Relaxed structures: TaWS4

One point defect at a time was put into TaWS4: S vacancy (site 1 of 4); W vacancy; S-on-W antisite. The perfect cell has 36 atoms. Its lattice was held, and the atoms relaxed.

A neutral S vacancy (site 1 of 4) in TaWS4 (P-3m1), 36-atom cell, relaxed in PBE+D3(BJ) (VASP):
{"group": "P31m", "cell": {"a": 5.59, "c": 24.082}, "sites": [["S", "1a", 0, 0, 0.1758], ["S", "1a", 0, 0, 0.5605], ["S", "1a", 0, 0, 0.6891], ["S", "2b", "1/3", "2/3", 0.0581], ["S", "2b", "1/3", "2/3", 0.1951], ["S", "2b", "1/3", "2/3", 0.5606], ["S", "2b", "1/3", "2/3", 0.6891], ["S", "3c", 0, 0.3327, 0.3114], ["S", "3c", 0, 0.333, 0.941], ["S", "3c", 0, 0.3334, 0.8087], ["S", "3c", 0, 0.3335, 0.44], ["Ta", "1a", 0, 0, 0.8749], ["Ta", "2b", "1/3", "2/3", 0.8748], ["Ta", "3c", 0, 0.3657, 0.1269], ["W", "1a", 0, 0, 0.3758], ["W", "2b", "1/3", "2/3", 0.3756], ["W", "3c", 0, 0.3333, 0.6248]]}
